Crystal record: Eu6FeNiTl (Immm)

The starting structure is that of Er6Ni2Ga (Immm), with Er replaced by Eu, the Ni on one of its sites replaced by Fe, and Ga replaced by Tl.

VASP relaxed the atoms and the lattice in PBE+U, with PBE PAW potentials (Fe_pv, Ni_pv, Eu, Tl_d), a 520 eV cutoff, Gaussian smearing of 0.1 eV, U = 6 eV on Eu f and 4×4×4 k-points along the computed cell's own vectors. The spins are collinear and spin–orbit coupling is left out, so no moment has an orbital part. An atom's moment is the part within a sphere round it, so the atoms' moments needn't add up to the cell's. In a test, such moments on V to Ni lay typically 0.2 to 0.4 μB from measured ordered moments.

Computing times, on virtual CPUs of a shared Intel Xeon server
Method | k-points | Work | Runs | Total CPU time
PBE+U (VASP) | 4×4×4 | 1 cell of 18 atoms, relaxed | 3 | 84 h
A total includes any relaxation, mostly from another method's geometry, and further runs for band edges, spin states, other properties or references, whose cells and meshes can differ.

The PBE+U formation energy is against the pure elements, each relaxed by the same method, and has no fitted corrections. In a test on known compounds, such values lay typically 0.05 eV per atom from measured enthalpies, and over 0.18 in one case of ten. It doesn't show whether the crystal is stable against other compounds.

Property | Method and value
Net spin moment of the 18-atom cell | PBE+U gives 85.46 μB
Formation energy | PBE+U gives −0.037 eV/atom
Volume | PBE+U gives 32.98 Å³ per atom

In PBE+U the state given has antiparallel spins that don't cancel, and no gap or one of under 0.1 eV. Its spins started with sizes of 3 μB on Fe, 1.5 μB on Ni and 7 μB on Eu. The crystal was relaxed from a start with the spin of Eu opposed to those of the 3d metals. No other order was tried, so the true one is left open. The relaxation kept the symmetry of the atoms and their starting spins. Any distortions of under 0.02 Å were then averaged out.

The crystal is orthorhombic (Immm). Its 18-atom cell in POSCAR format:
Eu6FeNiTl
1.0
-5.0999 5.2991 5.4913
5.0999 -5.2991 5.4913
5.0999 5.2991 -5.4913
Fe Ni Eu Tl
2 2 12 2
Direct
0.9004 0.9004 0
0.0996 0.0996 0
0.6135 0.5 0.1135
0.3865 0.5 0.8865
0.0272 0.7323 0.2949
0.9728 0.2677 0.7051
0.5626 0.2677 0.2949
0.4374 0.7323 0.7051
0.6758 0.8703 0.1945
0.3242 0.5187 0.1945
0.3242 0.1297 0.8055
0.6758 0.4813 0.8055
0.1851 0.2125 0.3976
0.8149 0.2125 0.0274
0.1851 0.7875 0.9726
0.8149 0.7875 0.6024
0 0.5 0.5
0.5 0 0.5

Spin moments in μB, in the same order of atoms:
PBE+U: −2.40 −2.40 −0.21 −0.21 6.85 6.85 6.85 6.85 6.82 6.82 6.82 6.82 6.85 6.85 6.85 6.85 0.06 0.09